Crystal record: MgGe2O3 (C2/m)

This crystal was built from MgSn2O3 (C2/m; itself made from SnO by substitution) by replacing Sn by Ge.

r2SCAN: meta-GGA DFT (VASP), gave the structure
HSE06: hybrid DFT (VASP), at the r2SCAN geometry
PBEsol: plane-wave DFT (GPAW), relaxed for itself

Computing times, on virtual CPUs of a shared Intel Xeon server
Method | k-points | One run
r2SCAN (VASP) | 6×6×4 | not given
PBEsol (GPAW) | 6×6×4 | 4.6 min on 4 CPUs
r2SCANh (VASP) | 3×3×2 | not given
HSE06 (VASP) | 3×3×2 | not given
One run is the wall time to compute the 12-atom cell from scratch, at fixed geometry with those k-points, plus any analysis of its bands, orbitals and charges, which differs between methods.

A machine-learned potential finds that this structure, once disturbed, distorts and gains at least 67 meV per atom. Optical values are for the mean permittivity over polarisations, from direct transitions, broadened by 0.1 eV or more, and lack excitons, local fields and phonons. They have a k-mesh of their own (8×8×6), which can leave them a few per cent off. For HSE06 they come from the transitions of r2SCAN, all moved by the difference between the direct gaps, which can jump by a few tenths of an eV where that gap changes its k-point or its bands. The onset of absorption is not the band gap. In tests on known crystals, it was typically 23% too low in PBEsol and 8% too low in r2SCAN, but 9% too high with the hybrid HSE06. In tests on transparent crystals, the index at 589 nm was typically 11% too high in PBEsol and 6% too high in r2SCAN, and 3 or 4% off with the hybrid HSE06.

Property | Method and value
Band gap (eV) | r2SCAN gives 2.30, HSE06 gives 2.88, PBEsol gives 1.87
Formation energy (eV/atom) | r2SCAN gives −1.634, PBEsol gives −1.558
Volume per atom (Å³) | r2SCAN gives 14.35, PBEsol gives 14.39
Onset of strong absorption (10 per μm), in eV | r2SCAN gives 2.96, HSE06 gives 3.50, PBEsol gives 2.65
Reflectance at 589 nm (%) | r2SCAN gives 16.7, HSE06 gives 14.6, PBEsol gives 20.8

In r2SCAN the gap is indirect; the valence edge is mainly O p and Ge s; the conduction edge is mainly Ge p, Ge s and O p. The machine-learned potential SevenNet-l3i5 has no result, as it relaxes the crystal to another structure.

The crystal is monoclinic (C2/m). Its primitive cell in extended XYZ format, in Å:
12
Lattice="-2.5835 -4.5304 -0.11 2.5835 -4.5304 -0.11 0 2.7868 7.4229" pbc="T T T"
O 1.365 -4.53 -0.11
O -1.365 -4.53 -0.11
O -1.338 -1.471 4.752
O 1.338 -1.471 4.752
O -1.338 -4.803 2.451
O 1.338 -4.803 2.451
Mg 0 -5.412 1.078
Mg 0 -0.862 6.125
Ge 0 -4.516 3.982
Ge 0 2.018 6.053
Ge 0 -8.292 1.15
Ge 0 -1.758 3.221